Relaxed structures: NiCO3

In NiCO3, one Ni atom in 8 was replaced by Li, Cr or Co. All runs used one cell of 40 atoms, in which the atoms and the lattice relaxed.

Li substituting for Ni in NiCO3 (R-3c), 1 in 8, spin-polarized, relaxed in PBE (VASP):
{"group": "R-3", "cell": {"a": 9.247, "c": 14.906}, "sites": [["C", "6c", 0, 0, 0.251], ["C", "18f", 0.0001, 0.4967, 0.7523], ["Li", "3a", 0, 0, 0], ["Ni", "3b", 0, 0, 0.5], ["Ni", "9d", 0, 0.5, 0.5], ["Ni", "9e", 0, 0.5, 0], ["O", "18f", 0.0005, 0.638, 0.7496], ["O", "18f", 0.0013, 0.141, 0.7486], ["O", "18f", 0.0237, 0.8329, 0.5833], ["O", "18f", 0.0254, 0.1946, 0.0901]]}

Cr substituting for Ni in NiCO3 (R-3c), 1 in 8, spin-polarized, relaxed in PBE (VASP):
{"group": "R-3", "cell": {"a": 9.293, "c": 14.943}, "sites": [["C", "6c", 0, 0, 0.2491], ["C", "18f", 0.0002, 0.4974, 0.2517], ["Cr", "3a", 0, 0, 0], ["Ni", "3b", 0, 0, 0.5], ["Ni", "9d", 0, 0.5, 0.5], ["Ni", "9e", 0, 0.5, 0], ["O", "18f", 0.0006, 0.8605, 0.2489], ["O", "18f", 0.0007, 0.3586, 0.2495], ["O", "18f", 0.0289, 0.833, 0.5837], ["O", "18f", 0.0291, 0.1917, 0.0785]]}

Co substituting for Ni in NiCO3 (R-3c), 1 in 8, spin-polarized, relaxed in PBE (VASP):
{"group": "R-3", "cell": {"a": 9.286, "c": 14.888}, "sites": [["C", "6c", 0, 0, 0.2502], ["C", "18f", 0.0009, 0.5007, 0.2497], ["Co", "3a", 0, 0, 0], ["Ni", "3b", 0, 0, 0.5], ["Ni", "9d", 0, 0.5, 0.5], ["Ni", "9e", 0, 0.5, 0], ["O", "18f", 0, 0.1398, 0.7499], ["O", "18f", 0.0003, 0.3606, 0.2498], ["O", "18f", 0.0264, 0.8339, 0.5835], ["O", "18f", 0.0269, 0.1945, 0.0839]]}
